Relaxed structures: Ge

One point defect at a time was put into pure Ge: Ge vacancy (site 1 of 2); Ge vacancy (site 2 of 2). The perfect cell has 48 atoms. Its lattice was held, and the atoms relaxed.

Ge (P42/mnm), relaxed in r2SCAN:
{"group": "P4_2/mnm", "cell": {"a": 5.577, "c": 10.019}, "sites": [["Ge", "4d", 0, 0.5, 0.25], ["Ge", "8j", 0.1562, 0.8438, 0.1236]]}

Ge (P42/mnm), relaxed in PBEsol:
{"group": "P4_2/mnm", "cell": {"a": 5.578, "c": 10.016}, "sites": [["Ge", "4d", 0, 0.5, 0.25], ["Ge", "8j", 0.1561, 0.8439, 0.1237]]}

A neutral Ge vacancy (site 1 of 2) in Ge (P42/mnm), 48-atom cell, spin-polarized, relaxed in r2SCAN:
{"group": "I-4", "cell": {"a": 11.154, "c": 20.038}, "sites": [["Ge", "2b", 0, 0, 0.5], ["Ge", "2c", 0, 0.5, 0.25], ["Ge", "2d", 0, 0.5, 0.75], ["Ge", "4e", 0, 0, 0.2505], ["Ge", "4f", 0, 0.5, 0.5006], ["Ge", "8g", 0.0722, 0.8383, 0.9397], ["Ge", "8g", 0.0771, 0.3278, 0.4369], ["Ge", "8g", 0.0778, 0.8281, 0.3133], ["Ge", "8g", 0.078, 0.3287, 0.3133], ["Ge", "8g", 0.0782, 0.3272, 0.8143], ["Ge", "8g", 0.0793, 0.8284, 0.4367], ["Ge", "8g", 0.0794, 0.8301, 0.8146], ["Ge", "8g", 0.0801, 0.3258, 0.9376], ["Ge", "8g", 0.2468, 0.7491, 0.9991], ["Ge", "8g", 0.2493, 0.2504, 0.25]]}

A neutral Ge vacancy (site 1 of 2) in Ge (P42/mnm), 48-atom cell, spin-polarized, relaxed in PBEsol:
{"group": "I-4", "cell": {"a": 11.156, "c": 20.031}, "sites": [["Ge", "2b", 0, 0, 0.5], ["Ge", "2c", 0, 0.5, 0.25], ["Ge", "2d", 0, 0.5, 0.75], ["Ge", "4e", 0, 0, 0.2501], ["Ge", "4f", 0, 0.5, 0.5007], ["Ge", "8g", 0.0694, 0.8424, 0.9417], ["Ge", "8g", 0.0765, 0.3273, 0.4369], ["Ge", "8g", 0.0779, 0.8284, 0.3131], ["Ge", "8g", 0.0779, 0.3284, 0.3131], ["Ge", "8g", 0.0782, 0.327, 0.8144], ["Ge", "8g", 0.0791, 0.8309, 0.8158], ["Ge", "8g", 0.0801, 0.8287, 0.4365], ["Ge", "8g", 0.0805, 0.3252, 0.9378], ["Ge", "8g", 0.2456, 0.749, 0.9987], ["Ge", "8g", 0.2491, 0.2497, 0.2495]]}

A neutral Ge vacancy (site 2 of 2) in Ge (P42/mnm), 48-atom cell, relaxed in r2SCAN:
47
Lattice="0 11.1541 0 -11.1541 0 0 5.5771 5.5771 10.0191" pbc="T T T"
Ge -1.134 10.021 1.138
Ge -4.755 0.883 1.226
Ge -0.815 4.6 1.219
Ge -6.431 4.723 1.248
Ge -10.271 6.399 1.226
Ge -4.685 6.469 1.233
Ge -6.554 10.34 1.219
Ge 0.16 2.601 2.432
Ge -8.553 11.314 2.432
Ge -5.561 2.806 2.514
Ge -8.349 5.593 2.514
Ge -2.742 5.55 2.469
Ge 0.007 8.322 2.502
Ge -5.604 8.412 2.469
Ge -2.832 11.161 2.502
Ge -3.615 3.643 3.751
Ge 1.938 3.679 3.785
Ge -7.512 7.539 3.751
Ge -1.929 7.475 3.77
Ge -3.679 9.225 3.77
Ge 1.9 9.322 3.751
Ge -7.476 13.092 3.785
Ge -1.832 13.055 3.751
Ge -3.625 3.658 6.228
Ge -7.496 7.529 6.228
Ge 1.894 9.258 6.242
Ge -1.896 13.048 6.242
Ge 1.936 3.676 6.277
Ge -1.929 7.481 6.256
Ge -3.673 9.225 6.256
Ge -7.478 13.091 6.277
Ge -2.867 5.601 7.55
Ge 2.801 5.614 7.517
Ge -5.553 8.287 7.55
Ge -0.011 8.369 7.515
Ge -2.785 11.143 7.515
Ge 2.796 11.159 7.523
Ge 0.005 13.95 7.523
Ge -5.54 13.955 7.517
Ge 0.859 6.451 8.773
Ge -0.869 10.285 8.791
Ge 4.718 10.253 8.759
Ge -4.704 12.013 8.773
Ge 0.877 12.031 8.781
Ge -0.901 15.872 8.759
Ge 4.778 15.932 8.778
Ge -4.582 6.572 9.134

A neutral Ge vacancy (site 2 of 2) in Ge (P42/mnm), 48-atom cell, relaxed in PBEsol:
47
Lattice="0 11.1563 0 -11.1563 0 0 5.5782 5.5782 10.0155" pbc="T T T"
Ge -1.119 10.037 1.145
Ge -4.756 0.88 1.226
Ge -0.812 4.594 1.218
Ge -6.425 4.731 1.247
Ge -10.276 6.401 1.226
Ge -4.679 6.478 1.23
Ge -6.562 10.344 1.218
Ge 0.172 2.573 2.395
Ge -8.583 11.329 2.395
Ge -5.559 2.808 2.511
Ge -8.348 5.598 2.511
Ge -2.736 5.555 2.465
Ge 0.011 8.325 2.51
Ge -5.601 8.42 2.465
Ge -2.832 11.168 2.51
Ge 1.912 9.333 3.744
Ge -1.823 13.068 3.744
Ge -3.612 3.649 3.751
Ge 1.932 3.674 3.766
Ge -7.507 7.544 3.751
Ge -1.929 7.477 3.776
Ge -3.679 9.227 3.776
Ge -7.482 13.089 3.766
Ge -3.623 3.668 6.231
Ge -7.489 7.534 6.231
Ge 1.897 9.259 6.237
Ge -1.898 13.053 6.237
Ge 1.933 3.674 6.26
Ge -1.936 7.477 6.266
Ge -3.68 9.22 6.266
Ge -7.483 13.089 6.26
Ge 2.797 5.611 7.504
Ge -0.01 8.37 7.512
Ge -2.786 11.146 7.512
Ge 2.799 11.161 7.516
Ge -5.545 13.953 7.504
Ge 0.004 13.955 7.516
Ge -2.886 5.609 7.579
Ge -5.547 8.27 7.579
Ge 0.859 6.448 8.768
Ge -0.865 10.291 8.785
Ge 4.719 10.254 8.756
Ge -4.708 12.016 8.768
Ge 0.881 12.038 8.774
Ge -0.903 15.875 8.756
Ge 4.77 15.927 8.768
Ge -4.599 6.557 9.206
